Relaxed structures: NbWMoS6

In a sheet of NbWMoS6, every Nb atom was replaced by V or Ta. Each began in the structure of NbWMoS6, and the atoms and the in-plane lattice relaxed within its symmetry.

A sheet of NbWMoS6, relaxed in LDA (GPAW):
9
Lattice="8.4324 -0.0016 0 -0.6021 3.1309 0 0 0 16.1414" pbc="T T F"
S 1.815 0.349 6.539
S 7.273 1.399 6.54
S 4.168 2.425 6.518
W 0.036 0.007 8.069
Nb 5.39 1.037 8.069
Mo 2.392 2.083 8.069
S 1.815 0.349 9.6
S 7.273 1.399 9.599
S 4.168 2.425 9.62

A sheet of VWMoS6, relaxed in LDA (GPAW):
9
Lattice="8.2775 0.0022 0 -0.5897 3.0661 0 0 0 16.0973" pbc="T T F"
S 1.783 0.343 6.494
S 7.061 1.358 6.538
S 4.171 2.392 6.569
W 0.017 0.003 8.049
V 5.298 1.019 8.049
Mo 2.363 2.044 8.049
S 4.171 2.392 9.528
S 1.783 0.343 9.603
S 7.061 1.358 9.559

A sheet of TaWMoS6, relaxed in LDA (GPAW) (doubtful):
9
Lattice="8.4286 -0.0023 0 -0.6021 3.1308 0 0 0 16.1405" pbc="T T F"
S 1.813 0.349 6.539
S 7.266 1.397 6.539
S 4.172 2.426 6.518
W 0.036 0.007 8.07
Ta 5.391 1.037 8.07
Mo 2.386 2.082 8.07
S 1.813 0.349 9.601
S 7.266 1.397 9.602
S 4.172 2.426 9.623

A sheet of VWMoS6, held on the lattice of NbWMoS6, relaxed in LDA (GPAW):
9
Lattice="8.4326 -0.0017 0 -0.6022 3.131 0 0 0 16.1414" pbc="T T F"
S 1.816 0.349 6.54
S 7.197 1.384 6.581
S 4.244 2.44 6.61
W 0.018 0.004 8.069
V 5.396 1.038 8.069
Mo 2.406 2.086 8.069
S 4.244 2.44 9.529
S 1.816 0.349 9.599
S 7.197 1.384 9.558
